IrAu6In (P4/mmm)

This crystal was modelled from IrRh6Zn (P4/mmm) by replacing Zn by In, then replacing Rh by Au.

Our DFT code relaxed the cell in r2SCAN, with our DFT code's soft PAW datasets, plane waves to 500 eV, Gaussian smearing of 0.1 eV. A copy was also relaxed with the hybrid HSE06 (our DFT code), PBEsol (our DFT code) and the machine-learned potential PET-OMat-S.

Computing times, on virtual CPUs of a shared AMD EPYC server
Method | k-points | One run
r2SCAN (our DFT code) | 10×10×5 | 96 s on 1 CPU
r2SCAN (VASP) | 10×10×5 | not given
PBEsol (our DFT code) | 10×10×5 | 73 s on 1 CPU
r2SCAN (our DFT code, second run) | 10×10×5 | 41 s on 1 CPU
MS-PBEl (VASP) | 10×10×5 | not given
HSE06 (our DFT code) | 8×8×4 | 39 s on 8 CPUs
PET-OMat-S | n/a | under 1 s on 1 CPU
One run is the wall time to compute the 8-atom cell from scratch, at fixed geometry with those k-points, plus any analysis of its bands, orbitals and charges, which differs between methods.

HSE06 tends to make a metal's bands too wide and its moments too large, so a GGA is often nearer to measurement. The density of states is a broadened average over interpolated bands, and can be 20% or more from the value at the Fermi level itself.

Property | r2SCAN | HSE06 | PBEsol | PET-OMat-S
Formation energy (eV/atom) | 0.113 | 0.119 | 0.108 | 0.103
Volume per atom (Å³) | 17.45 | 17.44 | 17.02 | 17.92
Bulk modulus (GPa) | 156 | 152 | 172 | 133
Density of states at E_F (states/eV per atom) | 0.30 | 0.25 | 0.33 | n/a
Shear modulus (GPa) | 26 | 30 | 30 | 16
Debye temperature from elasticity (K) | 158 | 171 | 170 | 126
Highest phonon at Γ (cm⁻¹) | n/a | 151 | 157 | 142

It has no band gap in r2SCAN. It has none in HSE06 either.

At 0 K, PBEsol finds no imaginary vibration at the zone centre. In r2SCAN it is unstable against its elements.

data_IrAu6In
_symmetry_space_group_name_H-M 'P4/mmm'
_symmetry_Int_Tables_number 123
_cell_length_a 4.223
_cell_length_b 4.223
_cell_length_c 7.829
_cell_angle_alpha 90
_cell_angle_beta 90
_cell_angle_gamma 90
loop_
_atom_site_label
_atom_site_fract_x
_atom_site_fract_y
_atom_site_fract_z
In1 0.5 0.5 0.5
Au1 0 0 0
Au2 0 0 0.5
Au3 0 0.5 0.2425
Ir1 0.5 0.5 0